BaSrCdHg3 (R3m)

BaSrCdHg3 was modelled from BaSrMg4 (F-43m) by replacing Mg by Hg, then replacing 25% of the Hg by Cd in an ordered pattern.

VASP relaxed the cell in r2SCAN, with PBE PAW potentials (Sr_sv, Cd, Ba_sv_GW, Hg), a 520 eV cutoff, Gaussian smearing of 0.1 eV. A copy was also relaxed with PBEsol (GPAW) and the machine-learned potential PET-OMAD-S.

Computing times, on virtual CPUs of a shared Intel Xeon server
Method | k-points | One run
r2SCAN (VASP) | 7×7×7 | not given
r2SCAN (GPAW) | 7×7×7 | 4.3 min on 8 CPUs
PBEsol (GPAW) | 7×7×7 | 2.3 min on 4 CPUs
rMS-RPBEl (VASP) | 7×7×7 | not given
PET-OMAD-S | n/a | under 1 s on 1 CPU
One run is the wall time to compute the 6-atom cell from scratch, at fixed geometry with those k-points, plus any analysis of its bands, orbitals and charges, which differs between methods.

The density of states is a broadened average over interpolated bands, and can be 20% or more from the value at the Fermi level itself. The k-mesh alone can make changes of about 3% in the density of states, so its trend here is hardly resolved.

{"space_group": "R3m (No. 160, hexagonal axes)", "abc_angstrom": [6.374, 6.374, 14.815], "angles": [90, 90, 120], "sites": [["Cd", "3a", 0, 0, 0.3761], ["Hg", "9b", 0.1668, 0.3336, 0.209], ["Sr", "3a", 0, 0, 0.7477], ["Ba", "3a", 0, 0, 0.999]]}

Method | Formation energy (eV/atom) | Volume per atom (Å³) | Bulk modulus (GPa) | Density of states within 0.4 eV of E_F (states/eV per atom)
r2SCAN | −0.412 | 28.96 | n/a | 0.66
PBEsol | −0.424 | 27.75 | n/a | 0.66
PET-OMAD-S | −0.431 | 27.55 | 34 | n/a

It has no band gap in r2SCAN.

At 0 K, PET-OMAD-S finds no imaginary vibration in a supercell of 48 atoms. Its r2SCAN energy of mixing from BaSrHg4 and BaSrCd4 in the F-43m structure is −13 meV/atom.